Cr2TiVN4 (Cm)

This crystal was built from Cr2TiNbN4 (R3m; itself made from TiN by substitution) by replacing Nb by V.

Method
We optimised the atoms and lattice with plane-wave PBEsol, keeping the symmetry. For comparison we relaxed it with the machine-learned potential PET-OMat-S.

Computing times, on virtual CPUs of a shared Intel Xeon server
Method | k-points | One run
PBEsol | 11×7×11 | 1.7 min on 12 CPUs
r2SCAN | 11×7×11 | 2.4 min on 12 CPUs
PET-OMat-S | n/a | under 1 s on 1 CPU
PBEsol+DMFT (w2dynamics) | 12×8×12 | not given
One run is the wall time to compute the 16-atom cell from scratch, at fixed geometry with those k-points, plus any analysis of its bands, orbitals and charges, which differs between methods. DMFT's k-points and times are for primitive cells, which can have fewer atoms, and one run covers its bands and all the iterations of its loop.

The density of states is a broadened average over interpolated bands, and can be 20% or more from the value at the Fermi level itself. Bulk Cr2TiVN4 was computed with one antiparallel order, which can lower its symmetry. At its relaxed geometry under PBEsol, the parallel order ends about 180 meV per magnetic atom higher, and no other order was tried.

Properties
Formation energy (eV/atom): PBEsol gives −1.049, PET-OMat-S gives −0.926
Volume per atom (Å³): PBEsol gives 8.64, PET-OMat-S gives 8.97
Bulk modulus (GPa): PET-OMat-S gives 250
Density of states within 0.4 eV of E_F (states/eV per atom): PBEsol gives 0.46

It has no band gap in PBEsol, and the states at the Fermi level are mainly Cr d and V d. The hybrid HISS in a DFT program has no result, as its relaxation didn't settle in 14 steps. The hybrid HSE06 in a DFT program has no result, as its relaxation didn't settle in 14 steps. Dynamical mean-field theory (PBEsol+DMFT in w2dynamics; U = 5.7 eV and J = 0.7 eV on Cr d; U = 4.6 eV and J = 0.57 eV on Ti d; U = 5.8 eV and J = 0.64 eV on V d; a static U of 6 eV on N p) describes the paramagnet at 600 K. Such results depend on U and J, and some true Mott insulators stay metals. The paramagnet is a bad metal, in which d electrons of Cr scatter too strongly to form quasiparticles, so it has no mass enhancement. It has unscreened d moments of up to 2.6 μB.

Stability
At 0 K, PET-OMat-S finds it unstable, with imaginary vibration in a supercell of 64 atoms (down to 103i cm⁻¹). r2SCAN in a DFT program relaxes the crystal into a higher symmetry, or very nearly so.

Structure
data_Cr2TiVN4
_symmetry_space_group_name_H-M 'Cm'
_symmetry_Int_Tables_number 8
_cell_length_a 18.96
_cell_length_b 2.927
_cell_length_c 5.004
_cell_angle_alpha 90
_cell_angle_beta 95.36
_cell_angle_gamma 90
loop_
_atom_site_label
_atom_site_fract_x
_atom_site_fract_y
_atom_site_fract_z
N1 0.0635 0 0.6881
N2 0.1878 0 0.0587
N3 0.8162 0 0.9377
N4 0.9406 0 0.3148
Ti1 0.7488 0 0.2468
Cr1 0.9979 0 0.9913
Cr2 0.3771 0 0.1341
V1 0.6263 0 0.8952
N5 0.5581 0 0.1871
N6 0.6839 0 0.561
N7 0.3136 0 0.4377
N8 0.435 0 0.8113
Ti2 0.2487 0 0.7514
Cr3 0.5025 0 0.5247
Cr4 0.8744 0 0.6075
V2 0.1255 0 0.3527